Relaxed structures: Hf4CN3

The amount of B in Hf4CN3 was varied, by putting it in place of one N atom (site 1 of 2) in cells of 32 and 16 atoms. In each cell the atoms and the lattice relaxed.

Hf4CN3 (R-3m), relaxed in rSCAN (VASP):
{"group": "R-3m", "cell": {"a": 3.21, "c": 31.449}, "sites": [["C", "3a", 0, 0, 0], ["Hf", "6c", 0, 0, 0.1258], ["Hf", "6c", 0, 0, 0.3744], ["N", "3b", 0, 0, 0.5], ["N", "6c", 0, 0, 0.2485]]}

B substituting for N (site 1 of 2) in Hf4CN3 (R-3m), 8.33% B, relaxed in PBEsol (VASP):
{"group": "R3m", "cell": {"a": 6.425, "c": 31.407}, "sites": [["B", "3a", 0, 0, 0.249], ["C", "3a", 0, 0, 0.001], ["C", "9b", 0.1676, 0.3352, 0.3339], ["Hf", "3a", 0, 0, 0.1256], ["Hf", "3a", 0, 0, 0.3746], ["Hf", "3a", 0, 0, 0.6256], ["Hf", "3a", 0, 0, 0.8744], ["Hf", "9b", 0.0006, 0.5003, 0.3748], ["Hf", "9b", 0.0023, 0.5011, 0.6255], ["Hf", "9b", 0.1669, 0.3338, 0.2079], ["Hf", "9b", 0.1672, 0.3343, 0.4585], ["N", "3a", 0, 0, 0.4985], ["N", "3a", 0, 0, 0.7515], ["N", "9b", 0.0004, 0.5002, 0.2485], ["N", "9b", 0.0028, 0.5014, 0.4994], ["N", "9b", 0.1669, 0.3339, 0.0848]]}

B substituting for N (site 1 of 2) in Hf4CN3 (R-3m), 16.7% B, relaxed in PBEsol (VASP):
16
Lattice="1.6117 2.7916 0 -1.6117 2.7916 0 0 1.861 21.0466" pbc="T T T"
Hf 0 1.861 1.233
B 0 3.722 2.661
Hf 0 5.583 4.029
N 0 1.861 5.412
Hf 0 3.722 6.666
N 0 5.583 7.906
Hf 0 1.861 9.276
C 0 3.722 10.568
Hf 0 5.583 11.84
N 0 1.861 13.197
Hf 0 3.722 14.482
N 0 5.583 15.745
Hf 0 1.861 17.004
N 0 3.722 18.301
Hf 0 5.583 19.662
C 0 1.861 20.914

B substituting for N (site 1 of 2) in Hf4CN3 (R-3m), 16.7% B, relaxed in rSCAN (VASP):
16
Lattice="1.6194 2.8049 0 -1.6194 2.8049 0 0 1.8699 21.1271" pbc="T T T"
Hf 0 1.87 1.255
B 0 3.74 2.675
Hf 0 5.61 4.014
N 0 1.87 5.449
Hf 0 3.74 6.683
N 0 5.61 7.924
Hf 0 1.87 9.319
C 0 3.74 10.608
Hf 0 5.61 11.876
N 0 1.87 13.252
Hf 0 3.74 14.542
N 0 5.61 15.807
Hf 0 1.87 17.068
N 0 3.74 18.367
Hf 0 5.61 19.756
C 0 1.87 20.986
